Relaxed structures from a DFT study of Ru on Al's site in LaAlO3 (R-3c)

They can include metastable forms and reference structures, such as a clean host or a free molecule. Learned potentials proposed many of the starting structures, and made any amorphous part.

A periodic cell (Al15La16O48Ru, charge -1), relaxed in HSE06:
80
Lattice="-5.3688 3.0997 8.7405 -5.3688 -3.0997 -8.7405 0 -6.1993 8.7405" pbc="T T T"
La -5.373 -3.098 -5.548
Al -2.685 -1.55 -4.369
O -5.204 -4.642 -3.284
O -6.788 -2.456 -3.276
O -4.098 -2.174 -3.261
Al -5.368 -3.099 -2.19
La -5.372 -6.203 -1.072
O -6.631 -4.03 -1.106
O -3.944 -3.728 -1.092
La -8.059 -1.551 -1.067
O -5.549 -1.558 -1.085
La -2.678 -1.542 -1.068
Al -2.685 -4.649 0.001
Al -5.37 0 0.001
Ru -0.001 0 0.001
O -2.473 -3.072 1.049
O -6.793 -5.6 1.06
O -7.817 -3.138 1.128
La -5.368 -3.101 1.094
O -4.179 -0.95 1.136
O -6.821 -0.603 1.073
O -5.066 -7.626 1.161
O -4.098 -5.191 1.15
O -9.445 -1.093 1.168
O -1.592 -0.556 1.179
Al -5.366 -6.158 2.213
Al -8.022 -1.574 2.214
Al -2.719 -1.566 2.211
O -6.639 -7.165 3.239
O -1.222 -2.167 3.245
O -3.948 -6.764 3.347
La -8.082 -4.671 3.281
La -2.654 -4.663 3.281
O -5.623 -4.646 3.292
O -3.917 -2.552 3.272
O -9.255 -2.518 3.337
O -6.582 -2.121 3.284
O -8.263 0.015 3.259
La -5.371 0.034 3.278
O -2.917 -0.043 3.354
Al -5.37 -3.1 4.372
Al -0.001 -3.1 4.371
Al -2.685 1.55 4.371
O -7.823 -6.158 5.388
O -1.484 -3.682 5.405
O -6.792 0.564 5.396
La -5.369 -6.232 5.464
O -2.476 -6.214 5.483
O -4.156 -4.08 5.458
O -9.518 -4.033 5.498
O -6.824 -3.647 5.471
O -5.117 -1.553 5.451
La -8.086 -1.536 5.461
La -2.659 -1.53 5.461
O -4.099 0.964 5.503
Al -8.02 -4.634 6.531
Al -2.716 -4.627 6.529
Al -5.373 -0.04 6.529
O -9.148 -5.643 7.564
O -6.561 -5.25 7.606
O -1.294 -5.106 7.575
La -5.37 -3.101 7.646
O -2.922 -3.062 7.614
O -6.64 -1.01 7.592
O -5.673 1.426 7.583
O -3.917 -5.598 7.67
O -8.265 -3.128 7.693
O -3.947 -0.6 7.682
Al -2.685 -1.55 8.741
La -8.06 -4.659 9.811
O -5.19 -4.642 9.827
La -2.681 -4.649 9.809
O -6.794 -2.471 9.833
O -4.109 -2.169 9.847
La -5.367 0.005 9.815
Al -5.371 -3.101 10.933
O -6.641 -4.024 12.003
O -3.952 -3.744 12.019
O -5.536 -1.558 12.027
La -5.366 -3.103 14.292

A periodic cell (Al15La16O48Ru, charge +3, net moment 4 μB), relaxed in DD-RSH-CAM:
80
Lattice="-5.3688 3.0997 8.7405 -5.3688 -3.0997 -8.7405 0 -6.1993 8.7405" pbc="T T T"
La -5.362 -3.08 -5.389
O -5.237 -4.654 -3.269
O -6.77 -2.429 -3.284
O -4.085 -2.203 -3.265
Al -5.365 -3.1 -2.184
La -5.318 -6.091 -1.066
O -6.645 -3.962 -1.095
O -3.963 -3.783 -1.093
La -7.967 -1.594 -1.104
O -5.478 -1.552 -1.092
La -2.772 -1.601 -1.107
Al -8.033 -4.624 -0.004
Al -5.37 -0.001 0.003
Ru -0.004 -0.001 0.001
O -5.135 -7.748 1.085
O -6.771 -5.583 1.051
O -4.09 -5.277 1.119
O -7.895 -3.109 1.108
La -5.375 -3.08 1.111
O -2.512 -3.066 1.069
O -9.502 -0.961 1.089
O -4.104 -0.902 1.11
O -6.805 -0.654 1.077
O -1.433 -0.571 1.123
Al -5.38 -6.168 2.205
Al -8.02 -1.568 2.208
Al -2.711 -1.567 2.216
O -6.65 -7.118 3.238
La -2.751 -4.665 3.233
O -3.973 -6.839 3.294
La -8.033 -4.642 3.285
O -5.552 -4.647 3.273
O -9.298 -2.462 3.273
O -3.947 -2.482 3.283
O -6.62 -2.182 3.281
O -1.259 -2.178 3.289
O -8.218 -0.003 3.264
La -5.381 -0.011 3.273
O -2.859 -0.002 3.29
Al -10.672 -3.043 4.344
Al -8.054 -7.738 4.365
Al -2.683 -7.747 4.372
Al -5.373 -3.105 4.371
O -7.904 -6.178 5.436
La -2.732 -1.472 5.43
La -5.399 -6.209 5.451
O -2.497 -6.184 5.472
O -9.503 -4 5.498
O -4.139 -4.05 5.455
O -1.459 -3.752 5.507
O -6.802 -3.715 5.461
O -5.201 -1.556 5.458
La -8.033 -1.539 5.46
O -6.768 0.641 5.451
O -4.085 0.904 5.497
Al -2.777 -4.7 6.548
Al -8.031 -4.629 6.529
Al -5.372 -0.04 6.538
O -2.75 -3.082 7.516
O -9.301 -5.634 7.628
O -6.63 -5.307 7.625
La -5.388 -3.104 7.616
O -6.641 -0.925 7.629
O -3.934 -5.547 7.684
O -1.236 -5.249 7.656
O -8.196 -3.14 7.693
O -3.963 -0.635 7.668
O -5.593 1.537 7.666
Al -8.043 -1.549 8.742
O -5.26 -4.649 9.836
O -4.082 -2.24 9.816
La -5.38 -0.094 9.846
La -7.962 -4.63 9.857
La -2.765 -4.61 9.883
O -6.765 -2.416 9.853
Al -5.385 -3.113 10.932
O -6.653 -4.003 12.008
O -3.977 -3.744 12.023
O -5.57 -1.539 12.095
La -5.337 -3.147 14.137

A periodic cell (Al15La16O48Ru, charge +2, net moment 3 μB), relaxed in DD-RSH-CAM:
80
Lattice="-5.3688 3.0997 8.7405 -5.3688 -3.0997 -8.7405 0 -6.1993 8.7405" pbc="T T T"
La -5.37 -3.097 -5.385
Al -2.685 -1.55 -4.369
O -5.218 -4.638 -3.288
O -6.774 -2.439 -3.279
O -4.091 -2.193 -3.26
Al -5.369 -3.1 -2.188
La -5.357 -6.103 -1.119
O -6.661 -3.991 -1.116
O -3.974 -3.778 -1.094
La -7.976 -1.61 -1.115
O -5.496 -1.564 -1.08
La -2.778 -1.585 -1.118
Al -2.686 -4.65 0.001
Al -5.37 0 0.001
Ru -0.001 0 0.001
O -2.506 -3.054 1.049
O -5.119 -7.743 1.075
O -6.762 -5.576 1.064
O -4.089 -5.261 1.133
O -7.88 -3.101 1.098
La -5.37 -3.103 1.117
O -9.512 -0.969 1.09
O -4.112 -0.9 1.112
O -6.81 -0.635 1.086
O -1.444 -0.544 1.121
Al -5.369 -6.162 2.211
Al -8.022 -1.57 2.212
Al -2.717 -1.568 2.212
O -6.641 -7.141 3.231
O -3.964 -6.831 3.299
O -5.565 -4.654 3.298
La -2.692 -4.653 3.288
La -8.052 -4.64 3.289
O -9.309 -2.476 3.278
O -3.951 -2.502 3.262
O -6.619 -2.177 3.285
O -1.257 -2.185 3.255
O -8.235 -0.005 3.265
La -5.363 -0.004 3.288
O -2.864 -0.027 3.314
Al -5.369 -3.1 4.371
Al -0.001 -3.1 4.371
Al -2.685 1.549 4.371
O -7.876 -6.173 5.428
O -5.175 -1.545 5.445
O -6.775 0.631 5.443
La -5.376 -6.196 5.455
O -2.504 -6.195 5.477
O -9.483 -4.015 5.488
O -4.119 -4.023 5.457
O -6.788 -3.698 5.48
O -1.43 -3.724 5.464
La -2.688 -1.559 5.453
La -8.048 -1.547 5.453
O -4.099 0.941 5.511
Al -8.022 -4.632 6.53
Al -2.717 -4.63 6.531
Al -5.37 -0.037 6.531
O -9.295 -5.656 7.621
O -6.627 -5.3 7.63
La -5.369 -3.098 7.625
O -2.859 -3.099 7.644
O -6.65 -0.939 7.61
O -3.929 -5.565 7.657
O -1.227 -5.23 7.653
O -8.233 -3.146 7.693
O -3.977 -0.624 7.678
O -5.62 1.543 7.668
Al -2.685 -1.55 8.741
O -5.243 -4.636 9.823
O -6.765 -2.422 9.836
La -7.96 -4.614 9.859
La -2.763 -4.59 9.857
O -4.079 -2.209 9.858
La -5.382 -0.098 9.862
Al -5.37 -3.1 10.93
O -6.648 -4.007 12.003
O -3.966 -3.761 12.021
O -5.522 -1.562 12.031
La -5.37 -3.102 14.128

A periodic cell (Al15La16O48Ru, charge +1, net moment 2 μB), relaxed in DD-RSH-CAM:
80
Lattice="-5.3688 3.0997 8.7405 -5.3688 -3.0997 -8.7405 0 -6.1993 8.7405" pbc="T T T"
La -5.384 -3.095 -5.423
Al -2.685 -1.55 -4.369
O -5.207 -4.638 -3.289
O -6.778 -2.448 -3.279
O -4.093 -2.183 -3.257
Al -5.367 -3.099 -2.188
La -5.355 -6.126 -1.1
O -6.649 -4.008 -1.113
O -3.966 -3.765 -1.094
La -8 -1.591 -1.115
O -5.516 -1.561 -1.082
La -2.743 -1.58 -1.101
Al -2.686 -4.65 0.001
Al -5.37 0 0.001
Ru -0.001 0 0.001
O -5.089 -7.682 1.097
O -6.775 -5.572 1.07
O -4.091 -5.229 1.139
O -7.873 -3.098 1.095
La -5.373 -3.1 1.111
O -2.494 -3.063 1.051
O -9.508 -0.975 1.092
O -4.136 -0.917 1.118
O -6.821 -0.621 1.081
O -1.492 -0.54 1.173
Al -5.365 -6.171 2.204
Al -8.034 -1.563 2.203
Al -2.711 -1.559 2.205
O -6.643 -7.147 3.237
O -3.957 -6.806 3.32
O -5.58 -4.654 3.297
La -2.685 -4.653 3.289
La -8.059 -4.644 3.283
O -9.308 -2.48 3.275
O -3.946 -2.513 3.26
O -6.62 -2.165 3.283
O -1.259 -2.188 3.267
O -8.257 0.002 3.257
La -5.371 0.003 3.286
O -2.889 -0.031 3.334
Al -5.369 -3.1 4.372
Al -0.001 -3.1 4.371
Al -2.685 1.549 4.371
O -7.851 -6.169 5.408
O -5.16 -1.545 5.445
O -6.782 0.606 5.422
La -5.37 -6.203 5.456
O -2.482 -6.201 5.485
O -9.48 -4.012 5.475
O -4.118 -4.036 5.459
O -6.794 -3.687 5.481
O -1.431 -3.719 5.467
La -2.683 -1.556 5.459
La -8.055 -1.546 5.453
O -4.097 0.948 5.505
Al -8.028 -4.641 6.536
Al -2.705 -4.637 6.54
Al -5.374 -0.028 6.539
O -9.246 -5.659 7.57
O -6.603 -5.283 7.624
La -5.364 -3.102 7.63
O -2.865 -3.102 7.648
O -6.648 -0.972 7.603
O -5.649 1.482 7.646
O -3.918 -5.58 7.661
O -1.23 -5.224 7.651
O -8.244 -3.136 7.691
O -3.965 -0.628 7.672
Al -2.685 -1.55 8.742
La -7.994 -4.62 9.844
O -5.222 -4.639 9.825
O -6.773 -2.435 9.835
La -5.383 -0.073 9.843
La -2.739 -4.609 9.858
O -4.091 -2.192 9.855
Al -5.372 -3.101 10.93
O -6.647 -4.016 12
O -3.963 -3.752 12.022
O -5.533 -1.563 12.032
La -5.356 -3.104 14.167

A periodic cell (Al15La16O48Ru, net moment 1 μB), relaxed in DD-RSH-CAM:
80
Lattice="-5.3688 3.0997 8.7405 -5.3688 -3.0997 -8.7405 0 -6.1993 8.7405" pbc="T T T"
La -5.378 -3.091 -5.48
Al -2.687 -1.554 -4.371
O -5.206 -4.643 -3.29
O -6.778 -2.457 -3.287
O -4.092 -2.184 -3.257
Al -5.366 -3.102 -2.193
La -5.369 -6.158 -1.086
O -6.648 -4.015 -1.118
O -3.96 -3.751 -1.091
La -8.021 -1.588 -1.094
O -5.535 -1.562 -1.087
La -2.71 -1.564 -1.094
Al -2.686 -4.654 -0.001
Al -5.371 -0.004 -0.001
Ru -0.002 -0.005 -0.001
O -2.479 -3.066 1.044
O -5.076 -7.644 1.14
O -6.783 -5.586 1.058
O -4.09 -5.208 1.149
O -7.842 -3.127 1.111
La -5.372 -3.102 1.105
O -9.464 -1.059 1.109
O -4.143 -0.934 1.113
O -6.812 -0.622 1.082
O -1.513 -0.556 1.17
Al -5.365 -6.168 2.206
Al -8.038 -1.571 2.2
Al -2.709 -1.562 2.201
O -6.65 -7.15 3.236
O -3.956 -6.783 3.343
La -8.069 -4.658 3.285
O -5.601 -4.651 3.292
La -2.669 -4.657 3.285
O -9.29 -2.502 3.3
O -3.937 -2.528 3.256
O -1.244 -2.178 3.256
O -6.612 -2.147 3.288
O -8.267 0.007 3.253
La -5.37 0.013 3.281
O -2.897 -0.035 3.331
Al -5.371 -3.103 4.37
Al -0.002 -3.104 4.37
Al -2.687 1.546 4.37
O -7.845 -6.172 5.408
O -1.454 -3.704 5.44
O -5.141 -1.557 5.447
O -6.786 0.576 5.396
La -5.372 -6.221 5.46
O -2.476 -6.214 5.486
O -4.131 -4.061 5.45
O -9.498 -4.029 5.484
O -6.805 -3.68 5.482
La -8.071 -1.549 5.454
La -2.677 -1.548 5.455
O -4.093 0.944 5.503
Al -8.033 -4.646 6.539
Al -2.705 -4.637 6.539
Al -5.377 -0.039 6.533
O -9.229 -5.652 7.57
O -6.599 -5.274 7.626
O -1.279 -5.148 7.63
La -5.37 -3.104 7.634
O -2.899 -3.081 7.629
O -6.652 -0.999 7.591
O -5.667 1.437 7.599
O -3.93 -5.586 7.657
O -8.263 -3.141 7.696
O -3.959 -0.622 7.682
Al -2.687 -1.554 8.74
La -8.031 -4.645 9.831
O -5.207 -4.645 9.827
La -2.722 -4.621 9.833
O -6.782 -2.458 9.83
La -5.373 -0.052 9.825
O -4.094 -2.193 9.857
Al -5.376 -3.106 10.933
O -6.651 -4.023 11.996
O -3.964 -3.75 12.027
O -5.537 -1.565 12.029
La -5.364 -3.115 14.22

A periodic cell (Al15La16O48Ru, charge -1), relaxed in DD-RSH-CAM:
80
Lattice="-5.3688 3.0997 8.7405 -5.3688 -3.0997 -8.7405 0 -6.1993 8.7405" pbc="T T T"
La -5.372 -3.094 -5.543
Al -2.685 -1.55 -4.369
O -5.208 -4.642 -3.283
O -6.786 -2.455 -3.275
O -4.097 -2.179 -3.26
Al -5.368 -3.099 -2.19
La -5.371 -6.199 -1.073
O -6.633 -4.027 -1.106
O -3.946 -3.731 -1.092
O -5.543 -1.558 -1.085
La -8.055 -1.55 -1.069
La -2.679 -1.543 -1.071
Al -2.685 -4.65 0.001
Al -5.37 0 0.001
Ru -0.001 0 0.002
O -2.478 -3.073 1.05
O -6.793 -5.598 1.06
O -4.096 -5.197 1.146
O -7.823 -3.137 1.125
La -5.37 -3.104 1.095
O -4.176 -0.947 1.133
O -6.818 -0.606 1.072
O -5.072 -7.627 1.161
O -9.444 -1.088 1.169
O -1.587 -0.563 1.18
Al -5.364 -6.164 2.21
Al -8.028 -1.572 2.211
Al -2.716 -1.562 2.209
O -6.642 -7.161 3.24
O -1.222 -2.17 3.246
O -3.948 -6.769 3.347
La -8.079 -4.668 3.28
La -2.654 -4.661 3.28
O -5.612 -4.649 3.29
O -9.26 -2.512 3.338
O -3.919 -2.542 3.271
O -6.589 -2.127 3.282
O -8.258 0.015 3.26
La -5.37 0.033 3.278
O -2.911 -0.041 3.355
Al -5.369 -3.1 4.372
Al -0.001 -3.1 4.371
Al -2.685 1.549 4.371
O -7.829 -6.159 5.387
O -1.48 -3.687 5.404
O -6.79 0.569 5.395
La -5.37 -6.234 5.464
O -2.482 -6.215 5.482
O -4.15 -4.074 5.461
O -9.516 -4.03 5.496
O -6.821 -3.658 5.472
O -5.128 -1.551 5.453
La -8.086 -1.538 5.462
La -2.661 -1.532 5.462
O -4.098 0.962 5.502
Al -8.023 -4.638 6.534
Al -2.711 -4.628 6.532
Al -5.375 -0.036 6.533
O -9.152 -5.638 7.562
O -6.563 -5.253 7.609
O -1.295 -5.112 7.574
La -5.369 -3.098 7.648
O -2.915 -3.063 7.617
O -6.643 -1.003 7.596
O -5.667 1.428 7.581
O -3.92 -5.595 7.67
O -8.261 -3.126 7.692
O -3.946 -0.602 7.682
Al -2.685 -1.55 8.741
La -8.059 -4.657 9.812
La -2.685 -4.651 9.812
O -5.196 -4.642 9.829
O -6.793 -2.469 9.834
O -4.106 -2.174 9.848
La -5.368 -0.002 9.815
Al -5.371 -3.101 10.932
O -6.642 -4.02 12.003
O -3.954 -3.745 12.018
O -5.532 -1.558 12.025
La -5.368 -3.104 14.286

A periodic cell (Al15La16O48Ru, charge +3, net moment 2 μB), relaxed in HSE06:
80
Lattice="-5.3688 3.0997 8.7405 -5.3688 -3.0997 -8.7405 0 -6.1993 8.7405" pbc="T T T"
La -5.359 -3.083 -5.389
Al -2.683 -1.55 -4.369
O -5.22 -4.645 -3.275
O -6.775 -2.439 -3.285
O -4.09 -2.196 -3.267
Al -5.365 -3.1 -2.186
La -5.323 -6.097 -1.091
O -6.646 -3.978 -1.101
O -3.961 -3.773 -1.093
La -7.969 -1.593 -1.112
O -5.486 -1.552 -1.094
La -2.774 -1.596 -1.11
Al -8.027 -4.61 0.005
Al -5.369 -0.001 0.001
Ru -0.002 -0.001 0.001
O -5.128 -7.743 1.091
O -6.778 -5.592 1.054
O -4.094 -5.268 1.12
O -7.888 -3.111 1.117
La -5.369 -3.086 1.114
O -2.503 -3.067 1.068
O -9.506 -0.978 1.094
O -4.111 -0.91 1.11
O -6.813 -0.646 1.072
O -1.445 -0.569 1.124
Al -5.376 -6.165 2.206
Al -8.022 -1.568 2.21
Al -2.714 -1.568 2.213
O -6.643 -7.129 3.239
O -3.965 -6.828 3.296
La -2.729 -4.66 3.258
La -8.033 -4.638 3.295
O -5.559 -4.645 3.278
O -9.3 -2.47 3.284
O -3.942 -2.493 3.283
O -6.614 -2.171 3.284
O -1.255 -2.173 3.279
O -8.23 0.001 3.259
La -5.381 -0.009 3.278
O -2.865 -0.006 3.292
Al -8.056 -7.74 4.368
Al -10.702 -3.06 4.364
Al -5.373 -3.104 4.372
O -7.893 -6.178 5.436
La -2.713 -1.498 5.423
O -6.775 0.627 5.449
La -5.393 -6.21 5.451
O -2.497 -6.201 5.48
O -4.142 -4.05 5.463
O -9.507 -4.015 5.499
O -6.808 -3.704 5.46
O -1.464 -3.72 5.501
O -5.184 -1.559 5.462
La -8.042 -1.536 5.454
O -4.095 0.921 5.496
Al -2.75 -4.692 6.53
Al -8.031 -4.633 6.529
Al -5.368 -0.037 6.536
O -9.287 -5.64 7.628
O -6.622 -5.296 7.623
La -5.41 -3.104 7.609
O -2.793 -3.081 7.566
O -6.638 -0.933 7.629
O -3.92 -5.546 7.685
O -1.233 -5.226 7.653
O -8.207 -3.139 7.69
O -3.96 -0.621 7.677
O -5.608 1.537 7.656
Al -8.049 -1.55 8.745
O -5.25 -4.653 9.836
O -6.768 -2.427 9.848
O -4.083 -2.248 9.799
La -5.388 -0.086 9.844
La -7.965 -4.629 9.861
La -2.758 -4.622 9.892
Al -5.384 -3.124 10.927
O -6.646 -4.005 12.012
O -3.966 -3.736 12.019
O -5.541 -1.54 12.052
La -5.352 -3.129 14.136

A periodic cell (Al15La16O48Ru, charge +3, net moment 2 μB), relaxed in DD-RSH-CAM:
80
Lattice="-5.3688 3.0997 8.7405 -5.3688 -3.0997 -8.7405 0 -6.1993 8.7405" pbc="T T T"
La -5.371 -3.085 -5.358
Al -2.685 -1.55 -4.369
O -5.233 -4.641 -3.287
O -6.767 -2.429 -3.278
O -4.085 -2.207 -3.263
Al -5.367 -3.1 -2.187
La -5.351 -6.068 -1.119
O -6.669 -3.97 -1.113
O -3.982 -3.795 -1.096
La -7.956 -1.627 -1.132
O -5.476 -1.562 -1.082
La -2.793 -1.6 -1.131
Al -2.685 -4.65 0.001
Al -5.37 0 0.001
Ru -0.001 0 0.001
O -2.515 -3.045 1.044
O -5.125 -7.756 1.082
O -6.755 -5.565 1.065
O -4.083 -5.272 1.133
O -7.905 -3.092 1.098
La -5.371 -3.104 1.121
O -9.535 -0.939 1.056
O -4.097 -0.886 1.113
O -6.823 -0.648 1.076
O -1.399 -0.536 1.111
Al -5.37 -6.152 2.219
Al -8.003 -1.576 2.226
Al -2.732 -1.579 2.223
O -6.647 -7.125 3.234
O -1.258 -2.185 3.242
O -3.969 -6.834 3.304
La -2.695 -4.653 3.29
La -8.047 -4.636 3.288
O -5.557 -4.649 3.298
O -9.319 -2.454 3.269
O -3.957 -2.496 3.267
O -6.619 -2.183 3.287
O -8.233 -0.002 3.251
La -5.357 -0.006 3.291
O -2.842 -0.026 3.305
Al -5.37 -3.1 4.371
Al -0.001 -3.1 4.371
Al -2.685 1.55 4.371
O -7.897 -6.174 5.437
O -5.183 -1.55 5.445
O -6.77 0.634 5.438
La -5.382 -6.193 5.451
O -2.506 -6.197 5.492
O -9.481 -4.015 5.5
O -4.12 -4.017 5.455
O -6.783 -3.704 5.476
O -1.42 -3.746 5.474
La -2.692 -1.564 5.454
La -8.044 -1.547 5.452
O -4.093 0.925 5.508
Al -8.007 -4.621 6.519
Al -2.736 -4.623 6.516
Al -5.37 -0.048 6.524
O -9.34 -5.664 7.632
O -6.643 -5.314 7.629
La -5.368 -3.097 7.621
O -2.834 -3.107 7.645
O -6.657 -0.928 7.609
O -3.916 -5.552 7.667
O -1.204 -5.261 7.686
O -8.224 -3.155 7.698
O -3.985 -0.635 7.678
O -5.614 1.556 7.661
Al -2.685 -1.55 8.741
O -5.263 -4.638 9.824
O -6.757 -2.406 9.838
La -7.946 -4.599 9.873
La -2.783 -4.573 9.874
O -4.07 -2.23 9.855
La -5.388 -0.133 9.862
Al -5.372 -3.1 10.93
O -6.654 -3.993 12.005
O -3.972 -3.771 12.02
O -5.506 -1.559 12.029
La -5.368 -3.115 14.1
